Relaxed structures: Nb3Sb

In Nb3Sb, a fraction x of the Sb atoms was replaced by Bi. Every composition used one cell of 8 atoms with 2 of these sites, and the atoms and the lattice relaxed.

Nb3Sb (Pm-3n), relaxed in AM05 (VASP):
{"group": "Pm-3n", "cell": {"a": 5.227}, "sites": [["Nb", "6c", 0, 0.5, 0.25], ["Sb", "2a", 0, 0, 0]]}

Nb3Sb (Pm-3n), relaxed in rSCAN (VASP):
{"group": "Pm-3n", "cell": {"a": 5.297}, "sites": [["Nb", "6c", 0, 0.5, 0.25], ["Sb", "2a", 0, 0, 0]]}

Nb6BiSb (Pm-3), relaxed in AM05 (VASP):
{"group": "Pm-3", "cell": {"a": 5.263}, "sites": [["Bi", "1a", 0, 0, 0], ["Nb", "6f", 0, 0.5, 0.2529], ["Sb", "1b", 0.5, 0.5, 0.5]]}

Nb6BiSb (Pm-3), relaxed in rSCAN (VASP):
{"group": "Pm-3", "cell": {"a": 5.334}, "sites": [["Bi", "1a", 0, 0, 0], ["Nb", "6f", 0, 0.5, 0.2536], ["Sb", "1b", 0.5, 0.5, 0.5]]}

Nb3Bi (Pm-3n), relaxed in AM05 (VASP):
{"group": "Pm-3n", "cell": {"a": 5.299}, "sites": [["Bi", "2a", 0, 0, 0], ["Nb", "6c", 0, 0.5, 0.25]]}

Nb3Bi (Pm-3n), relaxed in rSCAN (VASP):
{"group": "Pm-3n", "cell": {"a": 5.37}, "sites": [["Bi", "2a", 0, 0, 0], ["Nb", "6c", 0, 0.5, 0.25]]}
